Relaxed structures: Rb4Pd3Ni3S8

In Rb4Pd3Ni3S8, one Ni atom in 6 (site 3 of 3) was replaced by Al, Cr or Ga. All runs used one cell of 36 atoms, in which the atoms and the lattice relaxed.

Al substituting for Ni (site 3 of 3) in Rb4Pd3Ni3S8 (C2), 1 in 6, relaxed in r2SCAN:
36
Lattice="5.8836 0 0.0823 -2.8685 0 5.2938 0 -27.5492 0" pbc="T T T"
Pd 0 -27.542 0
Rb 2.942 -25.376 0.041
Ni 0 -20.757 0
Pd 2.942 -20.741 0.041
Rb 0 -16.122 0
Pd 2.942 -13.768 0.041
Rb 0 -11.397 0
Pd 0 -6.813 0
Ni 2.942 -6.831 0.041
Rb 2.942 -2.147 0.041
S 4.493 -22.26 0.922
S 4.52 -19.244 0.928
S 1.551 -8.334 0.883
S 1.58 -5.318 0.885
S 0.06 -26.098 1.875
S 3.01 -15.313 1.926
S 3.031 -12.224 1.931
S 0.031 -1.441 1.871
Ni -1.434 -27.535 2.647
Pd -1.434 -20.752 2.647
Ni -1.434 -13.776 2.647
Rb -1.434 -8.994 2.647
Rb -1.434 -4.606 2.647
Rb 1.508 -22.924 2.688
Rb 1.508 -18.525 2.688
Al 1.508 -13.762 2.688
Pd 1.508 -6.823 2.688
Ni 1.508 -0.005 2.688
S 0.005 -15.313 3.45
S -0.016 -12.224 3.445
S 2.956 -26.098 3.501
S 2.984 -1.441 3.505
S -1.505 -19.244 4.449
S -1.478 -22.26 4.454
S 1.464 -8.334 4.493
S 1.435 -5.318 4.491

Al substituting for Ni (site 3 of 3) in Rb4Pd3Ni3S8 (C2), 1 in 6, relaxed in PBE:
36
Lattice="5.9403 0 0.0838 -2.8956 0 5.3502 0 -28.1544 0" pbc="T T T"
Rb 2.97 -25.981 0.042
Ni 0 -21.214 0
Pd 2.97 -21.191 0.042
Rb 0 -16.453 0
Pd 2.97 -14.071 0.042
Rb 0 -11.679 0
Pd 0 -6.951 0
Ni 2.97 -6.976 0.042
Rb 2.97 -2.172 0.042
Pd 0 -0.002 0
S 4.535 -22.709 0.933
S 4.569 -19.7 0.936
S 1.564 -8.472 0.892
S 1.6 -5.463 0.893
S 0.064 -26.716 1.895
S 3.038 -15.617 1.94
S 3.064 -12.525 1.945
S 0.029 -1.446 1.891
Ni -1.448 -28.145 2.675
Rb 1.522 -23.396 2.717
Pd -1.448 -21.204 2.675
Rb 1.522 -18.976 2.717
Ni -1.448 -14.08 2.675
Al 1.522 -14.063 2.717
Rb -1.448 -9.141 2.675
Pd 1.522 -6.964 2.717
Rb -1.448 -4.734 2.675
Ni 1.522 -0.017 2.717
S 2.981 -26.716 3.539
S 0.006 -15.617 3.494
S -0.019 -12.525 3.489
S 3.016 -1.446 3.543
S -1.491 -22.709 4.501
S -1.524 -19.7 4.498
S 1.481 -8.472 4.542
S 1.445 -5.463 4.541

Cr substituting for Ni (site 3 of 3) in Rb4Pd3Ni3S8 (C2), 1 in 6, spin-polarized, relaxed in r2SCAN:
36
Lattice="5.8955 0 0.0585 -2.8963 0 5.3209 0 -27.4139 0" pbc="T T T"
Pd 0 -27.41 0
Rb 2.948 -25.245 0.029
Ni 0 -20.638 0
Pd 2.948 -20.617 0.029
Rb 0 -15.98 0
Pd 2.948 -13.695 0.029
Rb 0 -11.394 0
Pd 0 -6.801 0
Ni 2.948 -6.819 0.029
Rb 2.948 -2.14 0.029
S 4.502 -22.135 0.908
S 4.535 -19.127 0.912
S 1.557 -8.317 0.881
S 1.585 -5.309 0.881
S 3.084 -15.228 1.823
S 3.113 -12.173 1.83
S 0.047 -25.969 1.88
S 0.018 -1.442 1.876
Ni -1.448 -27.402 2.66
Rb 1.5 -22.794 2.69
Pd -1.448 -20.63 2.66
Rb 1.5 -18.388 2.69
Ni -1.448 -13.707 2.66
Cr 1.5 -13.689 2.69
Rb -1.448 -8.987 2.66
Pd 1.5 -6.811 2.69
Rb -1.448 -4.604 2.66
Ni 1.5 -0.008 2.69
S 2.953 -25.969 3.5
S -0.114 -12.173 3.549
S 2.982 -1.442 3.503
S -0.085 -15.228 3.557
S -1.503 -22.135 4.472
S -1.536 -19.127 4.468
S 1.443 -8.317 4.499
S 1.414 -5.309 4.498

Cr substituting for Ni (site 3 of 3) in Rb4Pd3Ni3S8 (C2), 1 in 6, spin-polarized, relaxed in PBE:
36
Lattice="5.9437 0 0.067 -2.9128 0 5.3776 0 -27.99 0" pbc="T T T"
Rb 2.972 -25.815 0.033
Ni 0 -21.069 0
Pd 2.972 -21.043 0.033
Rb 0 -16.28 0
Pd 2.972 -13.981 0.033
Rb 0 -11.679 0
Ni 2.972 -6.964 0.033
Pd 0 -6.939 0
Rb 2.972 -2.165 0.033
Pd 0 0.001 0
S 4.537 -22.559 0.926
S 4.576 -19.558 0.928
S 1.567 -8.454 0.894
S 1.602 -5.454 0.894
S 0.055 -26.551 1.899
S 3.102 -15.509 1.852
S 3.136 -12.466 1.863
S 0.019 -1.441 1.896
Ni -1.456 -27.978 2.689
Rb 1.515 -23.24 2.722
Pd -1.456 -21.057 2.689
Rb 1.515 -18.817 2.722
Ni -1.456 -13.998 2.689
Cr 1.515 -13.975 2.722
Rb -1.456 -9.146 2.689
Pd 1.515 -6.952 2.722
Rb -1.456 -4.732 2.689
Ni 1.515 -0.014 2.722
S 2.976 -26.551 3.545
S 3.012 -1.441 3.549
S -0.071 -15.509 3.592
S -0.105 -12.466 3.581
S -1.507 -22.559 4.519
S -1.545 -19.558 4.516
S 1.464 -8.454 4.55
S 1.429 -5.454 4.55

Ga substituting for Ni (site 3 of 3) in Rb4Pd3Ni3S8 (C2), 1 in 6, spin-polarized, relaxed in r2SCAN:
36
Lattice="5.8603 0 0.0443 -2.8923 0 5.3645 0 -27.5115 0" pbc="T T T"
Pd 0 -27.504 0
Rb 2.93 -25.339 0.022
Ni 0 -20.733 0
Pd 2.93 -20.714 0.022
Rb 0 -16.09 0
Pd 2.93 -13.757 0.022
Rb 0 -11.393 0
Pd 0 -6.791 0
Ni 2.93 -6.81 0.022
Rb 2.93 -2.14 0.022
S 4.478 -22.23 0.912
S 4.509 -19.225 0.919
S 1.548 -8.308 0.892
S 1.579 -5.301 0.895
S 2.945 -15.329 1.787
S 2.965 -12.187 1.788
S 0.038 -26.062 1.882
S 0.01 -1.437 1.879
Ni -1.446 -27.496 2.682
Rb 1.484 -22.9 2.704
Pd -1.446 -20.728 2.682
Rb 1.484 -18.498 2.704
Ni -1.446 -13.76 2.682
Ga 1.484 -13.751 2.704
Rb -1.446 -8.996 2.682
Pd 1.484 -6.803 2.704
Rb -1.446 -4.598 2.682
Ni 1.484 -0.004 2.704
S 2.93 -26.062 3.527
S 2.958 -1.437 3.53
S 0.023 -15.329 3.622
S 0.003 -12.187 3.62
S -1.51 -22.23 4.497
S -1.541 -19.225 4.49
S 1.42 -8.308 4.517
S 1.389 -5.301 4.514

Ga substituting for Ni (site 3 of 3) in Rb4Pd3Ni3S8 (C2), 1 in 6, spin-polarized, relaxed in PBE (doubtful):
36
Lattice="5.9621 0 0.0552 -2.9326 0 5.3788 0 -28.0883 0" pbc="T T T"
Rb 2.981 -25.921 0.028
Ni 0 -21.171 0
Pd 2.981 -21.146 0.028
Rb 0 -16.414 0
Pd 2.981 -14.045 0.028
Rb 0 -11.637 0
Ni 2.981 -6.953 0.028
Pd 0 -6.928 0
Rb 2.981 -2.159 0.028
Pd 0 0.002 0
S 4.554 -22.66 0.912
S 4.589 -19.66 0.916
S 1.573 -8.445 0.887
S 1.61 -5.444 0.887
S 0.048 -26.649 1.901
S 3.061 -15.602 1.881
S 3.094 -12.488 1.883
S 0.012 -1.438 1.898
Ni -1.466 -28.075 2.689
Rb 1.515 -23.351 2.717
Pd -1.466 -21.161 2.689
Rb 1.515 -18.96 2.717
Ni -1.466 -14.056 2.689
Ga 1.515 -14.033 2.717
Rb -1.466 -9.092 2.689
Pd 1.515 -6.94 2.717
Rb -1.466 -4.719 2.689
Ni 1.515 -0.014 2.717
S 2.981 -26.649 3.533
S 3.017 -1.438 3.536
S -0.032 -15.602 3.553
S -0.064 -12.488 3.55
S -1.525 -22.66 4.522
S -1.56 -19.66 4.518
S 1.457 -8.445 4.547
S 1.419 -5.444 4.547
